Relaxed structures: SnGePI

In a sheet of SnGePI, a fraction x of the I atoms was replaced by Br. Every composition used one cell of 8 atoms with 2 of these sites, and the atoms and the in-plane lattice relaxed.

A sheet of SnGePI, relaxed in PBEsol (GPAW):
8
Lattice="3.9233 0 0 0 4.4846 0 0 0 22.3607" pbc="T T F"
I 0 0.07 6.519
Sn 1.962 2.809 8.046
Ge 0 1.537 10.002
P 1.962 0.069 10.099
P 0 2.311 12.262
Ge 1.962 3.78 12.358
Sn 0 0.566 14.314
I 1.962 2.312 15.842

A sheet of Sn2Ge2P2IBr, relaxed in PBEsol (GPAW):
8
Lattice="3.8757 0 0 0 4.4806 0 0 0 22.3815" pbc="T T F"
I 0 0.078 6.529
Sn 1.938 2.802 8.072
Ge 0 1.536 10.044
P 1.938 0.056 10.141
P 0 2.305 12.302
Ge 1.938 3.787 12.41
Sn 0 0.613 14.381
Br 1.938 2.264 15.647

A sheet of SnGePBr, relaxed in PBEsol (GPAW):
8
Lattice="3.8238 0 0 0 4.4857 0 0 0 22.2634" pbc="T T F"
Br 0 0.033 6.682
Sn 1.912 2.854 7.961
Ge 0 1.546 9.944
P 1.912 0.052 10.054
P 0 2.295 12.209
Ge 1.912 3.789 12.319
Sn 0 0.611 14.302
Br 1.912 2.276 15.581
